Relaxed structures: Mn2FePt2Ni7

One point defect at a time was put into Mn2FePt2Ni7: Ni-on-Mn antisite; Ni vacancy (next to 4 Mn, 4 Ni and 4 Pt); Ni vacancy (next to 2 Fe, 2 Mn and 8 Ni). The perfect cell has 24 atoms. Its lattice was held, and the atoms relaxed.

A neutral Ni-on-Mn antisite in Mn2FePt2Ni7 (Cmmm), 24-atom cell, spin-polarized, relaxed in r2SCAN:
24
Lattice="5.1542 0 3.6107 -5.1542 0 3.6107 2.5771 -7.7491 0" pbc="T T T"
Ni 1.313 -6.515 1.793
Ni 3.84 -6.516 1.791
Ni -1.294 -3.893 1.815
Ni 1.295 -3.893 1.794
Ni -1.274 -1.214 1.803
Ni 1.274 -1.215 1.801
Ni -2.579 -7.724 3.611
Ni 2.579 -7.747 3.611
Ni -2.577 -5.217 3.611
Pt -0.028 -5.202 3.611
Mn 2.577 -5.218 3.611
Pt 5.182 -5.198 3.611
Pt -2.576 -2.568 3.611
Pt 2.576 -2.556 3.611
Mn 0.005 -2.532 3.611
Mn 5.149 -2.525 3.611
Fe -2.562 -0.011 3.611
Fe 2.561 0.001 3.611
Ni 1.313 -6.515 5.428
Ni 3.84 -6.516 5.43
Ni -1.294 -3.893 5.406
Ni 1.295 -3.893 5.428
Ni -1.274 -1.214 5.418
Ni 1.274 -1.215 5.42

A neutral Ni-on-Mn antisite in Mn2FePt2Ni7 (Cmmm), 24-atom cell, spin-polarized, relaxed in PBEsol:
24
Lattice="5.09 0 3.5874 -5.09 0 3.5874 2.545 -7.6589 0" pbc="T T T"
Ni 1.299 -6.439 1.783
Ni 3.788 -6.439 1.78
Ni -1.277 -3.838 1.801
Ni 1.279 -3.838 1.784
Ni -1.253 -1.21 1.792
Ni 1.253 -1.21 1.792
Fe 5.073 -7.654 3.587
Ni -2.547 -7.645 3.587
Ni -2.545 -5.157 3.587
Mn 2.545 -5.161 3.587
Pt -0.008 -5.131 3.587
Pt 5.098 -5.129 3.587
Pt -2.544 -2.543 3.587
Mn 0.005 -2.503 3.587
Pt 2.544 -2.53 3.587
Mn 5.085 -2.495 3.587
Fe -2.53 -0.009 3.587
Ni 0.002 -0.001 3.587
Ni 1.299 -6.439 5.391
Ni 3.788 -6.439 5.395
Ni -1.277 -3.838 5.374
Ni 1.279 -3.838 5.39
Ni -1.253 -1.21 5.383
Ni 1.253 -1.21 5.383

A neutral Ni vacancy (next to 4 Mn, 4 Ni and 4 Pt) in Mn2FePt2Ni7 (Cmmm), 24-atom cell, spin-polarized, relaxed in r2SCAN:
{"group": "C2/m", "cell": {"a": 10.308, "b": 7.221, "c": 8.166, "beta": 108.4}, "sites": [["Fe", "4e", 0.25, 0.25, 0], ["Mn", "8j", 0.0796, 0.2424, 0.3292], ["Ni", "2d", 0, 0.5, 0.5], ["Ni", "4g", 0, 0.248, 0], ["Ni", "4i", 0.0833, 0.5, 0.8405], ["Ni", "4i", 0.0895, 0, 0.8518], ["Ni", "4i", 0.1613, 0.5, 0.1572], ["Ni", "4i", 0.1659, 0, 0.1651], ["Ni", "4i", 0.2425, 0.5, 0.4956], ["Pt", "8j", 0.1673, 0.2427, 0.6693]]}

A neutral Ni vacancy (next to 4 Mn, 4 Ni and 4 Pt) in Mn2FePt2Ni7 (Cmmm), 24-atom cell, spin-polarized, relaxed in PBEsol:
{"group": "C2/m", "cell": {"a": 10.18, "b": 7.175, "c": 8.071, "beta": 108.38}, "sites": [["Fe", "4e", 0.25, 0.25, 0], ["Mn", "8j", 0.0813, 0.2438, 0.3287], ["Ni", "2d", 0, 0.5, 0.5], ["Ni", "4g", 0, 0.2495, 0], ["Ni", "4i", 0.0823, 0.5, 0.8389], ["Ni", "4i", 0.0858, 0, 0.8486], ["Ni", "4i", 0.1626, 0.5, 0.1583], ["Ni", "4i", 0.1659, 0, 0.1648], ["Ni", "4i", 0.2442, 0.5, 0.4978], ["Pt", "8j", 0.1649, 0.2424, 0.6671]]}

A neutral Ni vacancy (next to 2 Fe, 2 Mn and 8 Ni) in Mn2FePt2Ni7 (Cmmm), 24-atom cell, spin-polarized, relaxed in r2SCAN:
{"group": "C2/m", "cell": {"a": 10.308, "b": 7.221, "c": 8.166, "beta": 108.4}, "sites": [["Fe", "4i", 0.246, 0, 0.999], ["Mn", "4i", 0.0795, 0, 0.318], ["Mn", "4i", 0.0818, 0.5, 0.3275], ["Ni", "2b", 0, 0.5, 0], ["Ni", "4f", 0.25, 0.25, 0.5], ["Ni", "4h", 0, 0.2504, 0.5], ["Ni", "8j", 0.085, 0.2528, 0.8443], ["Ni", "8j", 0.1628, 0.2529, 0.1558], ["Pt", "4i", 0.1658, 0, 0.6703], ["Pt", "4i", 0.1699, 0.5, 0.6724]]}

A neutral Ni vacancy (next to 2 Fe, 2 Mn and 8 Ni) in Mn2FePt2Ni7 (Cmmm), 24-atom cell, spin-polarized, relaxed in PBEsol:
{"group": "C2/m", "cell": {"a": 10.18, "b": 7.175, "c": 8.071, "beta": 108.38}, "sites": [["Fe", "4i", 0.2449, 0, 0.9989], ["Mn", "4i", 0.0791, 0, 0.3165], ["Mn", "4i", 0.0818, 0.5, 0.3271], ["Ni", "2b", 0, 0.5, 0], ["Ni", "4f", 0.25, 0.25, 0.5], ["Ni", "4h", 0, 0.2505, 0.5], ["Ni", "8j", 0.0838, 0.2518, 0.8429], ["Ni", "8j", 0.1624, 0.2519, 0.1571], ["Pt", "4i", 0.1657, 0, 0.6689], ["Pt", "4i", 0.1693, 0.5, 0.6711]]}
